Relaxed structures: GaAl2B2N5

The Al and Ga atoms of GaAl2B2N5 were arranged in different patterns on the sites that they share. All patterns used one cell of 20 atoms with 6 of these sites, and the atoms and the lattice relaxed.

GaAl2B2N5 (R3m), R3m order with 25% unlike pairs, relaxed in PBEsol:
{"group": "R3m", "cell": {"a": 2.917, "c": 35.948}, "sites": [["Al", "3a", 0, 0, 0.5958], ["Al", "3a", 0, 0, 0.8001], ["B", "3a", 0, 0, 0.2004], ["B", "3a", 0, 0, 0.4047], ["Ga", "3a", 0, 0, 0.0032], ["N", "3a", 0, 0, 0.057], ["N", "3a", 0, 0, 0.2425], ["N", "3a", 0, 0, 0.4468], ["N", "3a", 0, 0, 0.6471], ["N", "3a", 0, 0, 0.8524]]}

GaAl2B2N5 (R3m), R3m order with 12% unlike pairs, relaxed in PBEsol:
{"group": "R3m", "cell": {"a": 2.917, "c": 71.841}, "sites": [["Al", "3a", 0, 0, 0.2026], ["Al", "3a", 0, 0, 0.6005], ["Al", "3a", 0, 0, 0.701], ["Al", "3a", 0, 0, 0.9983], ["B", "3a", 0, 0, 0.2982], ["B", "3a", 0, 0, 0.3987], ["B", "3a", 0, 0, 0.7982], ["B", "3a", 0, 0, 0.9003], ["Ga", "3a", 0, 0, 0.0994], ["Ga", "3a", 0, 0, 0.4988], ["N", "3a", 0, 0, 0.0726], ["N", "3a", 0, 0, 0.1769], ["N", "3a", 0, 0, 0.2771], ["N", "3a", 0, 0, 0.3776], ["N", "3a", 0, 0, 0.4719], ["N", "3a", 0, 0, 0.5743], ["N", "3a", 0, 0, 0.6751], ["N", "3a", 0, 0, 0.7772], ["N", "3a", 0, 0, 0.8792], ["N", "3a", 0, 0, 0.9722]]}

GaAl2B2N5 (R3m), R3m order with 0% unlike pairs, relaxed in PBEsol:
{"group": "R3m", "cell": {"a": 2.916, "c": 35.891}, "sites": [["Al", "3a", 0, 0, 0.4028], ["Al", "3a", 0, 0, 0.9975], ["B", "3a", 0, 0, 0.5973], ["B", "3a", 0, 0, 0.7984], ["Ga", "3a", 0, 0, 0.1999], ["N", "3a", 0, 0, 0.1461], ["N", "3a", 0, 0, 0.3511], ["N", "3a", 0, 0, 0.5555], ["N", "3a", 0, 0, 0.7562], ["N", "3a", 0, 0, 0.9451]]}
